Relaxed structures: HfTi3N4

Biaxial strain was applied to HfTi3N4 in the (100) plane. Positive strain is tensile. Indices refer to the conventional cell of the ordered crystal (C2/m). On the cubic axes of the simpler crystal in which Ti and Hf aren't told apart, (100) is of the type {111}. The atoms and the rest of the lattice relaxed, so that the only stress is the imposed one.

HfTi3N4 (C2/m), relaxed in r2SCAN (VASP):
{"group": "C2/m", "cell": {"a": 10.096, "b": 3.057, "c": 5.31, "beta": 99.88}, "sites": [["Hf", "2c", 0, 0, 0.5], ["N", "4i", 0.1257, 0, 0.8784], ["N", "4i", 0.1287, 0.5, 0.3722], ["Ti", "2b", 0, 0.5, 0], ["Ti", "4i", 0.2467, 0, 0.2389]]}

HfTi3N4 (C2/m), -1% biaxial strain in the (100) plane, relaxed in r2SCAN (VASP):
{"group": "C2/m", "cell": {"a": 10.165, "b": 3.026, "c": 5.257, "beta": 99.74}, "sites": [["Hf", "2c", 0, 0, 0.5], ["N", "4i", 0.1258, 0, 0.8789], ["N", "4i", 0.1291, 0.5, 0.3722], ["Ti", "2b", 0, 0.5, 0], ["Ti", "4i", 0.2471, 0, 0.2401]]}

HfTi3N4 (C2/m), -1% biaxial strain in the (100) plane, relaxed in PBE (Quantum ESPRESSO):
{"group": "C2/m", "cell": {"a": 10.198, "b": 3.036, "c": 5.276, "beta": 99.74}, "sites": [["Hf", "2c", 0, 0, 0.5], ["N", "4i", 0.1261, 0, 0.88], ["N", "4i", 0.1298, 0.5, 0.3712], ["Ti", "2b", 0, 0.5, 0], ["Ti", "4i", 0.2472, 0, 0.2398]]}

HfTi3N4 (C2/m), -2% biaxial strain in the (100) plane, relaxed in r2SCAN (VASP):
{"group": "C2/m", "cell": {"a": 10.234, "b": 2.996, "c": 5.204, "beta": 99.59}, "sites": [["Hf", "2c", 0, 0, 0.5], ["N", "4i", 0.126, 0, 0.8793], ["N", "4i", 0.1295, 0.5, 0.3722], ["Ti", "2b", 0, 0.5, 0], ["Ti", "4i", 0.2475, 0, 0.2412]]}

HfTi3N4 (C2/m), -2% biaxial strain in the (100) plane, relaxed in PBE (Quantum ESPRESSO):
{"group": "C2/m", "cell": {"a": 10.268, "b": 3.005, "c": 5.223, "beta": 99.6}, "sites": [["Hf", "2c", 0, 0, 0.5], ["N", "4i", 0.1263, 0, 0.8804], ["N", "4i", 0.1302, 0.5, 0.3713], ["Ti", "2b", 0, 0.5, 0], ["Ti", "4i", 0.2476, 0, 0.241]]}

HfTi3N4 (C2/m), -3% biaxial strain in the (100) plane, relaxed in r2SCAN (VASP):
{"group": "C2/m", "cell": {"a": 10.304, "b": 2.965, "c": 5.151, "beta": 99.45}, "sites": [["Hf", "2c", 0, 0, 0.5], ["N", "4i", 0.1262, 0, 0.8797], ["N", "4i", 0.1298, 0.5, 0.3722], ["Ti", "2b", 0, 0.5, 0], ["Ti", "4i", 0.2479, 0, 0.2423]]}

HfTi3N4 (C2/m), -3% biaxial strain in the (100) plane, relaxed in PBE (Quantum ESPRESSO):
{"group": "C2/m", "cell": {"a": 10.34, "b": 2.974, "c": 5.169, "beta": 99.46}, "sites": [["Hf", "2c", 0, 0, 0.5], ["N", "4i", 0.1265, 0, 0.8808], ["N", "4i", 0.1306, 0.5, 0.3713], ["Ti", "2b", 0, 0.5, 0], ["Ti", "4i", 0.248, 0, 0.2422]]}

HfTi3N4 (C2/m), -3% biaxial strain in the (100) plane, other dimensions held, relaxed in r2SCAN (VASP):
{"group": "C2/m", "cell": {"a": 10.087, "b": 2.965, "c": 5.151, "beta": 99.58}, "sites": [["Hf", "2c", 0, 0, 0.5], ["N", "4i", 0.1261, 0, 0.88], ["N", "4i", 0.1301, 0.5, 0.3718], ["Ti", "2b", 0, 0.5, 0], ["Ti", "4i", 0.2481, 0, 0.2419]]}

HfTi3N4 (C2/m), -3% biaxial strain in the (100) plane, other dimensions held, relaxed in PBE (Quantum ESPRESSO):
{"group": "C2/m", "cell": {"a": 10.119, "b": 2.974, "c": 5.169, "beta": 99.59}, "sites": [["Hf", "2c", 0, 0, 0.5], ["N", "4i", 0.1263, 0, 0.8811], ["N", "4i", 0.1308, 0.5, 0.3709], ["Ti", "2b", 0, 0.5, 0], ["Ti", "4i", 0.2483, 0, 0.2417]]}
